Computed properties of CaMg3Rh4N4 (I-42m)

CaMg3Rh4N4 was modelled from CaRhN (P42/mmc) by replacing 75% of the Ca by Mg in an ordered pattern.

Method
Our DFT code relaxed the cell in r2SCAN, with our DFT code's soft PAW datasets, plane waves to 500 eV, Gaussian smearing of 0.1 eV. A copy was also relaxed with the hybrid HSE06 (our DFT code) and PBEsol (our DFT code).

Computing times, on virtual CPUs of a shared AMD EPYC server
Method | k-points | One run
r2SCAN (our DFT code) | 7×7×7 | 83 s on 1 CPU
PBEsol (our DFT code) | 7×7×7 | 48 s on 1 CPU
TPSS (VASP) | 7×7×7 | not given
MS-B86bl (VASP) | 7×7×7 | not given
HSE06 (our DFT code) | 7×7×7 | 68 s on 8 CPUs
One run is the wall time to compute the 12-atom cell from scratch, at fixed geometry with those k-points, plus any analysis of its bands, orbitals and charges, which differs between methods.

HSE06 tends to make a metal's bands too wide and its moments too large, so a GGA is often nearer to measurement. The density of states is a broadened average over interpolated bands, and can be 20% or more from the value at the Fermi level itself.

Properties
Property | Method and value
Formation energy (eV/atom) | r2SCAN gives −0.364, HSE06 gives −0.301, PBEsol gives −0.349
Volume per atom (Å³) | r2SCAN gives 13.86, HSE06 gives 13.78, PBEsol gives 13.67
Bulk modulus (GPa) | PBEsol gives 138
Density of states within 0.4 eV of E_F (states/eV per atom) | r2SCAN gives 0.37, HSE06 gives 0.29, PBEsol gives 0.38
Shear modulus (GPa) | PBEsol gives 43

It has no band gap in r2SCAN, and the states at the Fermi level are mainly Rh d and N p. It has none in HSE06 either. MS-B86bl in the program VASP disagrees on the formation energy, giving −0.171 eV/atom.

Stability
At 0 K, r2SCAN finds no imaginary vibration at the zone centre, though HSE06 finds a vibration that is very soft or unstable.

Structure
data_CaMg3Rh4N4
_symmetry_space_group_name_H-M 'I-42m'
_symmetry_Int_Tables_number 121
_cell_length_a 5.256
_cell_length_b 5.256
_cell_length_c 12.043
_cell_angle_alpha 90
_cell_angle_beta 90
_cell_angle_gamma 90
loop_
_atom_site_label
_atom_site_fract_x
_atom_site_fract_y
_atom_site_fract_z
N1 0.2339 0.2339 0.1294
Mg1 0 0 0.2469
Mg2 0 0 0
Ca1 0 0 0.5
Rh1 0 0.5 0.1311